Relaxed structures: RhPtPd4

The outermost plane of Pd on both faces of a (001) film of RhPtPd4 was replaced by Ni, Cu or Ag. The film has 36 atoms in its cell. They relaxed, at the in-plane lattice that an earlier step gave it.

A (001) film of RhPtPd4, about 13 Å thick (on the ordered crystal's own axes), relaxed in PBEsol:
36
Lattice="6.5299 0.0037 0 -1.479 6.3603 0 0 0 25.3151" pbc="T T F"
Pd -0.421 3.773 6.741
Pd 1.281 5.917 6.741
Pt 4.416 1.681 6.781
Pd 2.229 1.697 8.224
Pd 3.904 3.807 8.224
Rh -0.816 5.834 8.338
Pd -0.327 1.986 8.683
Rh 1.297 4.157 8.678
Pd 3.042 6.232 8.683
Pt 4.003 2.01 10.382
Pd -0.827 4.124 10.393
Pd 0.847 6.233 10.393
Pt 6.16 0.297 10.736
Pd 1.318 2.44 10.754
Pd 2.974 4.526 10.754
Pd 3.999 0.285 12.48
Pd 5.681 2.405 12.48
Rh 0.869 4.497 12.519
Pd 1.317 0.682 12.835
Rh 2.968 2.83 12.797
Pd 4.686 4.926 12.835
Pt 5.686 0.674 14.579
Pd 0.864 2.801 14.561
Pd 2.519 4.887 14.561
Pd 2.99 1.094 14.922
Pd 4.665 3.203 14.922
Pt -0.165 5.318 14.933
Pd 0.795 1.096 16.632
Rh 2.54 3.17 16.637
Pd 4.164 5.341 16.632
Rh 4.653 1.493 16.977
Pd -0.067 3.52 17.091
Pd 1.608 5.63 17.091
Pt -0.579 5.646 18.534
Pd 2.557 1.41 18.575
Pd 4.258 3.554 18.575

A (001) film of RhPtPd4, about 13 Å thick (on the ordered crystal's own axes), with Ni for the outermost Pd, spin-polarized, relaxed in PBEsol:
36
Lattice="6.5299 0.0037 0 -1.479 6.3603 0 0 0 24.8345" pbc="T T F"
Pt 4.359 1.727 6.526
Ni -0.509 3.87 6.716
Ni 1.167 5.981 6.716
Pd 2.205 1.706 8.011
Pd 3.89 3.829 8.011
Rh -0.867 5.875 8.069
Pd -0.37 2.039 8.389
Rh 1.257 4.189 8.367
Pd 2.981 6.261 8.389
Pd -0.839 4.141 10.139
Pd 0.828 6.241 10.139
Pt 3.983 2.025 10.156
Pt 6.133 0.319 10.476
Pd 1.294 2.451 10.503
Pd 2.957 4.548 10.503
Pd 3.997 0.287 12.239
Pd 5.679 2.406 12.239
Rh 0.867 4.498 12.255
Pd 1.319 0.68 12.595
Rh 2.97 2.829 12.579
Pd 4.688 4.925 12.595
Pd 0.88 2.78 14.331
Pd 2.544 4.876 14.331
Pt 5.714 0.652 14.359
Pd 3.01 1.086 14.695
Pd 4.676 3.186 14.695
Pt -0.146 5.302 14.678
Pd 0.856 1.066 16.445
Pd 4.207 5.288 16.445
Rh 2.581 3.138 16.468
Rh 4.705 1.452 16.765
Pd -0.053 3.498 16.823
Pd 1.632 5.621 16.823
Ni 2.671 1.346 18.119
Ni 4.346 3.458 18.119
Pt -0.522 5.6 18.309

A (001) film of RhPtPd4, about 13 Å thick (on the ordered crystal's own axes), with Cu for the outermost Pd, spin-polarized, relaxed in PBEsol:
36
Lattice="6.5299 0.0037 0 -1.479 6.3603 0 0 0 24.8345" pbc="T T F"
Pt 4.389 1.703 6.535
Cu -0.475 3.814 6.644
Cu 1.229 5.961 6.644
Pd 2.227 1.697 7.998
Pd 3.904 3.81 7.998
Rh -0.84 5.853 8.111
Pd -0.338 2.004 8.401
Rh 1.27 4.179 8.423
Pd 3.022 6.238 8.401
Pt 4.001 2.011 10.148
Pd -0.83 4.127 10.142
Pd 0.843 6.235 10.142
Pt 6.144 0.31 10.5
Pd 1.308 2.441 10.504
Pd 2.97 4.536 10.504
Pd 3.994 0.284 12.241
Pd 5.682 2.41 12.241
Rh 0.872 4.494 12.267
Pd 1.323 0.683 12.594
Rh 2.966 2.833 12.567
Pd 4.686 4.921 12.594
Pt 5.702 0.661 14.334
Pd 0.867 2.791 14.331
Pd 2.53 4.886 14.331
Pd 2.994 1.092 14.692
Pd 4.668 3.2 14.692
Pt -0.164 5.316 14.687
Pd 0.815 1.089 16.433
Rh 2.568 3.149 16.412
Pd 4.175 5.323 16.433
Rh 4.678 1.474 16.723
Pd -0.067 3.518 16.837
Pd 1.61 5.631 16.837
Cu 2.608 1.367 18.191
Cu 4.312 3.514 18.191
Pt -0.551 5.624 18.3

A (001) film of RhPtPd4, about 13 Å thick (on the ordered crystal's own axes), with Ag for the outermost Pd, spin-polarized, relaxed in PBEsol:
36
Lattice="6.5299 0.0037 0 -1.479 6.3603 0 0 0 24.8345" pbc="T T F"
Ag -0.422 3.781 6.304
Ag 1.273 5.917 6.304
Pt 4.386 1.705 6.52
Pd 2.233 1.681 8.007
Pd 3.921 3.808 8.007
Rh -0.836 5.85 8.136
Pd -0.343 2.013 8.398
Rh 1.268 4.18 8.438
Pd 3.013 6.241 8.398
Pt 4 2.011 10.146
Pd -0.827 4.124 10.149
Pd 0.847 6.233 10.149
Pt 6.143 0.311 10.496
Pd 1.308 2.438 10.5
Pd 2.974 4.537 10.5
Pd 3.996 0.284 12.242
Pd 5.681 2.408 12.242
Rh 0.874 4.493 12.27
Pd 1.321 0.683 12.593
Rh 2.963 2.834 12.565
Pd 4.686 4.923 12.593
Pt 5.703 0.66 14.338
Pd 0.864 2.79 14.334
Pd 2.53 4.889 14.334
Pd 2.991 1.094 14.686
Pd 4.665 3.203 14.686
Pt -0.163 5.316 14.688
Pd 0.825 1.086 16.437
Rh 2.57 3.147 16.396
Pd 4.181 5.314 16.437
Rh 4.674 1.477 16.698
Pd -0.084 3.519 16.827
Pd 1.605 5.646 16.827
Pt -0.549 5.622 18.315
Ag 2.564 1.41 18.53
Ag 4.26 3.547 18.53
